Relaxed structures: Zr2VCN

In Zr2VCN, every V atom was replaced by Nb, Mo or Ta. Each began in the structure of Zr2VCN, and the atoms and the lattice relaxed within its symmetry.

Zr2VCN (C2), relaxed in PBEsol (our DFT code):
{"group": "C2", "cell": {"a": 9.4, "b": 5.485, "c": 6.033, "beta": 123.89}, "sites": [["C", "4c", 0.1108, 0.2409, 0.7956], ["N", "4c", 0.0812, 0.7593, 0.252], ["V", "4c", 0.1559, 0.9067, 0.0013], ["Zr", "2a", 0, 0.424, 0], ["Zr", "2b", 0, 0.5806, 0.5], ["Zr", "4c", 0.162, 0.0907, 0.4943]]}

Zr2VCN (C2), relaxed in LDA (VASP):
{"group": "C2", "cell": {"a": 9.348, "b": 5.456, "c": 6.0, "beta": 123.9}, "sites": [["C", "4c", 0.1114, 0.2405, 0.7965], ["N", "4c", 0.0812, 0.7597, 0.2516], ["V", "4c", 0.1558, 0.9064, 0.0016], ["Zr", "2a", 0, 0.4239, 0], ["Zr", "2b", 0, 0.5812, 0.5], ["Zr", "4c", 0.1622, 0.0909, 0.4943]]}

Zr2VCN (C2), relaxed in r2SCAN+SOC (our DFT code):
{"group": "C2", "cell": {"a": 9.479, "b": 5.527, "c": 6.082, "beta": 123.92}, "sites": [["C", "4c", 0.1124, 0.2411, 0.7967], ["N", "4c", 0.0807, 0.7584, 0.2525], ["V", "4c", 0.1564, 0.9069, 0.0013], ["Zr", "2a", 0, 0.4236, 0], ["Zr", "2b", 0, 0.5814, 0.5], ["Zr", "4c", 0.1617, 0.0911, 0.4923]]}

Zr2VCN (C2), relaxed in HSE06 (our DFT code):
{"group": "C2", "cell": {"a": 9.46, "b": 5.502, "c": 6.028, "beta": 123.97}, "sites": [["C", "4c", 0.1128, 0.2419, 0.7964], ["N", "4c", 0.0819, 0.7578, 0.2528], ["V", "4c", 0.1572, 0.9052, 0.0006], ["Zr", "2a", 0, 0.4242, 0], ["Zr", "2b", 0, 0.5836, 0.5], ["Zr", "4c", 0.1607, 0.0912, 0.4898]]}

Zr2VCN (C2), relaxed in HSE12s (our DFT code):
{"group": "C2", "cell": {"a": 9.467, "b": 5.494, "c": 6.015, "beta": 123.96}, "sites": [["C", "4c", 0.1136, 0.2417, 0.7974], ["N", "4c", 0.0823, 0.7574, 0.2536], ["V", "4c", 0.1573, 0.905, 0.9997], ["Zr", "2a", 0, 0.4249, 0], ["Zr", "2b", 0, 0.5848, 0.5], ["Zr", "4c", 0.1604, 0.0911, 0.4885]]}

Zr2NbCN (C2), relaxed in r2SCAN (our DFT code):
{"group": "C2", "cell": {"a": 9.731, "b": 5.624, "c": 6.147, "beta": 122.87}, "sites": [["C", "4c", 0.0984, 0.2462, 0.7779], ["N", "4c", 0.0874, 0.7524, 0.2614], ["Nb", "4c", 0.16, 0.9095, 0.9994], ["Zr", "2a", 0, 0.4251, 0], ["Zr", "2b", 0, 0.5805, 0.5], ["Zr", "4c", 0.1625, 0.089, 0.4951]]}

Zr2NbCN (C2), relaxed in PBEsol (our DFT code):
{"group": "C2", "cell": {"a": 9.649, "b": 5.58, "c": 6.098, "beta": 122.84}, "sites": [["C", "4c", 0.0974, 0.2462, 0.7771], ["N", "4c", 0.0874, 0.7529, 0.2612], ["Nb", "4c", 0.1598, 0.9093, 0.9994], ["Zr", "2a", 0, 0.4257, 0], ["Zr", "2b", 0, 0.5802, 0.5], ["Zr", "4c", 0.1628, 0.0887, 0.496]]}

Zr2NbCN (C2), relaxed in r2SCAN+SOC (our DFT code):
{"group": "C2", "cell": {"a": 9.73, "b": 5.624, "c": 6.147, "beta": 122.86}, "sites": [["C", "4c", 0.0983, 0.2462, 0.7778], ["N", "4c", 0.0874, 0.7524, 0.2614], ["Nb", "4c", 0.16, 0.9094, 0.9993], ["Zr", "2a", 0, 0.4252, 0], ["Zr", "2b", 0, 0.5805, 0.5], ["Zr", "4c", 0.1624, 0.0891, 0.495]]}

Zr2NbCN (C2), relaxed in HSE06 (our DFT code):
{"group": "C2", "cell": {"a": 9.686, "b": 5.596, "c": 6.114, "beta": 122.91}, "sites": [["C", "4c", 0.0983, 0.2464, 0.7774], ["N", "4c", 0.0874, 0.7523, 0.261], ["Nb", "4c", 0.1598, 0.9091, 0.9994], ["Zr", "2a", 0, 0.4254, 0], ["Zr", "2b", 0, 0.5803, 0.5], ["Zr", "4c", 0.162, 0.0893, 0.4944]]}

Zr2NbCN (C2), relaxed in HSE12s (our DFT code):
{"group": "C2", "cell": {"a": 9.673, "b": 5.587, "c": 6.11, "beta": 122.9}, "sites": [["C", "4c", 0.0986, 0.2463, 0.7778], ["N", "4c", 0.0873, 0.7523, 0.261], ["Nb", "4c", 0.1597, 0.9091, 0.9995], ["Zr", "2a", 0, 0.4256, 0], ["Zr", "2b", 0, 0.5804, 0.5], ["Zr", "4c", 0.1619, 0.0893, 0.4941]]}

Zr2MoCN (C2), relaxed in PBEsol (our DFT code):
{"group": "C2", "cell": {"a": 9.494, "b": 5.51, "c": 6.091, "beta": 123.43}, "sites": [["C", "4c", 0.1031, 0.2447, 0.7869], ["Mo", "4c", 0.156, 0.9112, 0.9947], ["N", "4c", 0.086, 0.7548, 0.2597], ["Zr", "2a", 0, 0.4234, 0], ["Zr", "2b", 0, 0.5801, 0.5], ["Zr", "4c", 0.1617, 0.0876, 0.4965]]}

Zr2MoCN (C2), relaxed in r2SCAN+SOC (our DFT code):
{"group": "C2", "cell": {"a": 9.573, "b": 5.56, "c": 6.13, "beta": 123.49}, "sites": [["C", "4c", 0.1035, 0.2449, 0.7873], ["Mo", "4c", 0.1562, 0.9118, 0.9937], ["N", "4c", 0.0864, 0.754, 0.2614], ["Zr", "2a", 0, 0.4229, 0], ["Zr", "2b", 0, 0.5805, 0.5], ["Zr", "4c", 0.1615, 0.0876, 0.4959]]}

Zr2MoCN (C2), relaxed in HSE06 (our DFT code):
{"group": "C2", "cell": {"a": 9.525, "b": 5.534, "c": 6.095, "beta": 123.59}, "sites": [["C", "4c", 0.1032, 0.2451, 0.7869], ["Mo", "4c", 0.1554, 0.9116, 0.9933], ["N", "4c", 0.0869, 0.7538, 0.2619], ["Zr", "2a", 0, 0.4228, 0], ["Zr", "2b", 0, 0.5806, 0.5], ["Zr", "4c", 0.1609, 0.0879, 0.4956]]}

Zr2MoCN (C2), relaxed in HSE12s (our DFT code):
{"group": "C2", "cell": {"a": 9.51, "b": 5.523, "c": 6.084, "beta": 123.53}, "sites": [["C", "4c", 0.1037, 0.2448, 0.7873], ["Mo", "4c", 0.1555, 0.9112, 0.9931], ["N", "4c", 0.0868, 0.7538, 0.2615], ["Zr", "2a", 0, 0.423, 0], ["Zr", "2b", 0, 0.5811, 0.5], ["Zr", "4c", 0.1609, 0.0881, 0.495]]}

Zr2TaCN (C2), relaxed in PBEsol (our DFT code):
{"group": "C2", "cell": {"a": 9.625, "b": 5.573, "c": 6.094, "beta": 122.87}, "sites": [["C", "4c", 0.0979, 0.245, 0.7772], ["N", "4c", 0.0861, 0.7547, 0.2578], ["Ta", "4c", 0.1603, 0.9094, 0.9993], ["Zr", "2a", 0, 0.4238, 0], ["Zr", "2b", 0, 0.58, 0.5], ["Zr", "4c", 0.1633, 0.089, 0.4964]]}

Zr2TaCN (C2), relaxed in LDA (VASP):
{"group": "C2", "cell": {"a": 9.583, "b": 5.548, "c": 6.063, "beta": 122.87}, "sites": [["C", "4c", 0.0979, 0.2451, 0.7771], ["N", "4c", 0.0862, 0.7545, 0.2581], ["Ta", "4c", 0.1601, 0.9093, 0.9993], ["Zr", "2a", 0, 0.4239, 0], ["Zr", "2b", 0, 0.5805, 0.5], ["Zr", "4c", 0.1634, 0.0889, 0.4963]]}

Zr2TaCN (C2), relaxed in r2SCAN+SOC (our DFT code):
{"group": "C2", "cell": {"a": 9.693, "b": 5.614, "c": 6.142, "beta": 122.92}, "sites": [["C", "4c", 0.0993, 0.2447, 0.7785], ["N", "4c", 0.0856, 0.7547, 0.2571], ["Ta", "4c", 0.1602, 0.9095, 0.9993], ["Zr", "2a", 0, 0.4231, 0], ["Zr", "2b", 0, 0.5801, 0.5], ["Zr", "4c", 0.163, 0.0895, 0.4956]]}

Zr2TaCN (C2), relaxed in HSE06 (our DFT code):
{"group": "C2", "cell": {"a": 9.664, "b": 5.593, "c": 6.116, "beta": 122.94}, "sites": [["C", "4c", 0.0984, 0.2453, 0.7771], ["N", "4c", 0.0859, 0.7541, 0.2576], ["Ta", "4c", 0.1601, 0.9094, 0.9994], ["Zr", "2a", 0, 0.4236, 0], ["Zr", "2b", 0, 0.5796, 0.5], ["Zr", "4c", 0.1626, 0.0896, 0.4952]]}

Zr2TaCN (C2), relaxed in HSE12s (our DFT code):
{"group": "C2", "cell": {"a": 9.65, "b": 5.584, "c": 6.113, "beta": 122.91}, "sites": [["C", "4c", 0.0986, 0.2453, 0.7773], ["N", "4c", 0.0859, 0.7541, 0.2576], ["Ta", "4c", 0.16, 0.9094, 0.9994], ["Zr", "2a", 0, 0.4238, 0], ["Zr", "2b", 0, 0.5795, 0.5], ["Zr", "4c", 0.1625, 0.0896, 0.4951]]}

Zr2TaCN (C2), held on the lattice of Zr2VCN, relaxed in r2SCAN (our DFT code):
{"group": "C2", "cell": {"a": 9.478, "b": 5.527, "c": 6.083, "beta": 123.93}, "sites": [["C", "4c", 0.0973, 0.2453, 0.7759], ["N", "4c", 0.0852, 0.7542, 0.2574], ["Ta", "4c", 0.161, 0.9118, 0.0002], ["Zr", "2a", 0, 0.4212, 0], ["Zr", "2b", 0, 0.5815, 0.5], ["Zr", "4c", 0.1644, 0.0874, 0.4975]]}

Zr2TaCN (C2), held on the lattice of Zr2VCN, relaxed in PBEsol (our DFT code):
{"group": "C2", "cell": {"a": 9.4, "b": 5.485, "c": 6.033, "beta": 123.89}, "sites": [["C", "4c", 0.0958, 0.2456, 0.7741], ["N", "4c", 0.0853, 0.7543, 0.2576], ["Ta", "4c", 0.1612, 0.912, 0.0006], ["Zr", "2a", 0, 0.4216, 0], ["Zr", "2b", 0, 0.5817, 0.5], ["Zr", "4c", 0.1648, 0.0864, 0.4988]]}

Zr2TaCN (C2), held on the lattice of Zr2VCN, relaxed in r2SCAN+SOC (our DFT code):
{"group": "C2", "cell": {"a": 9.479, "b": 5.527, "c": 6.082, "beta": 123.93}, "sites": [["C", "4c", 0.0973, 0.2452, 0.7759], ["N", "4c", 0.0851, 0.7543, 0.2574], ["Ta", "4c", 0.161, 0.9117, 0.0002], ["Zr", "2a", 0, 0.4212, 0], ["Zr", "2b", 0, 0.5815, 0.5], ["Zr", "4c", 0.1644, 0.0874, 0.4975]]}

Zr2TaCN (C2), held on the lattice of Zr2VCN, relaxed in HSE06 (our DFT code):
{"group": "C2", "cell": {"a": 9.46, "b": 5.503, "c": 6.028, "beta": 123.98}, "sites": [["C", "4c", 0.0966, 0.2459, 0.7747], ["N", "4c", 0.0857, 0.7537, 0.2582], ["Ta", "4c", 0.161, 0.9114, 0.0001], ["Zr", "2a", 0, 0.4217, 0], ["Zr", "2b", 0, 0.5813, 0.5], ["Zr", "4c", 0.1641, 0.0875, 0.4972]]}

Zr2TaCN (C2), held on the lattice of Zr2VCN, relaxed in HSE12s (our DFT code):
{"group": "C2", "cell": {"a": 9.468, "b": 5.495, "c": 6.015, "beta": 123.96}, "sites": [["C", "4c", 0.0969, 0.2459, 0.7751], ["N", "4c", 0.0859, 0.7536, 0.2585], ["Ta", "4c", 0.1608, 0.9112, 0.0001], ["Zr", "2a", 0, 0.4219, 0], ["Zr", "2b", 0, 0.5813, 0.5], ["Zr", "4c", 0.1639, 0.0876, 0.4969]]}
